MnFe5Pd2 (Pmmm)

The starting structure is that of Fe3Pd (Pm-3m), with 1/6 of the Fe replaced by Mn in one ordered arrangement.

The geometry is from r2SCAN (VASP, 500 eV cutoff) under symmetry constraints. Single-point runs followed with r2SCAN-L (VASP). Values from PBEsol (VASP) and the machine-learned potential SevenNet-0 follow a separate relaxation.

Computing times, on virtual CPUs of a shared Intel Xeon server
Method | k-points | One run
r2SCAN (VASP) | 9×9×6 | not given
r2SCAN (GPAW) | 9×9×6 | 29 min on 8 CPUs
PBEsol (VASP) | 9×9×6 | not given
r2SCAN-L (VASP) | 9×9×6 | not given
SevenNet-0 | n/a | under 1 s on 1 CPU
PBEsol+DMFT (w2dynamics) | 8×8×6 | not given
One run is the wall time to compute the 8-atom cell from scratch, at fixed geometry with those k-points, plus any analysis of its bands, orbitals and charges, which differs between methods. DMFT's k-points and times are for primitive cells, which can have fewer atoms, and one run covers its bands and all the iterations of its loop.

r2SCAN tends to overstate a metal's moments. The formation energy's elemental references include antiferromagnetic fcc Mn. r2SCAN-L is an orbital-free form of r2SCAN, which takes the density's Laplacian in place of the kinetic energy density. The density of states is a broadened average over interpolated bands, and can be 20% or more from the value at the Fermi level itself. Bulk MnFe5Pd2 was computed with parallel spins. At its relaxed geometry under PBEsol, one antiparallel start ends about 315 meV per magnetic atom higher, and no other order was tried.

Formation energy (eV/atom): r2SCAN gives −0.039, PBEsol gives 0.119, SevenNet-0 gives 0.010
Spin moment per atom (μB): r2SCAN gives 2.40, PBEsol gives 2.20, r2SCAN-L gives 2.29
Volume per atom (Å³): r2SCAN gives 13.23, PBEsol gives 12.56, SevenNet-0 gives 12.88
Density of states at E_F (states/eV per atom): r2SCAN gives 0.61, PBEsol gives 0.82, r2SCAN-L gives 0.71

It has no band gap in r2SCAN, and the states at the Fermi level are mainly Fe d. Dynamical mean-field theory (PBEsol+DMFT in w2dynamics; U = 6.6 eV and J = 0.82 eV on Fe d; U = 6 eV and J = 0.76 eV on Mn d; U = 5.1 eV and J = 0.7 eV on Pd d) describes the paramagnet at 600 K. Such results depend on U and J. The paramagnet is a bad metal, in which d electrons of Mn and Fe scatter too strongly to form quasiparticles, so it has no mass enhancement. It has unscreened d moments of up to 3.7 μB.

At 0 K, SevenNet-0 finds it unstable, with imaginary vibration at the zone centre (down to 126i cm⁻¹).

The crystal is orthorhombic (Pmmm). Its primitive cell in POSCAR format:
MnFe5Pd2
1.0
-4.1351 0 0
0 -4.1909 0
0 0 6.1075
Mn Fe Pd
1 5 2
Direct
0.5 0 0.5
0 0.5 0
0.5 0.5 0.7649
0.5 0 0
0 0.5 0.5
0.5 0.5 0.2351
0 0 0.7511
0 0 0.2489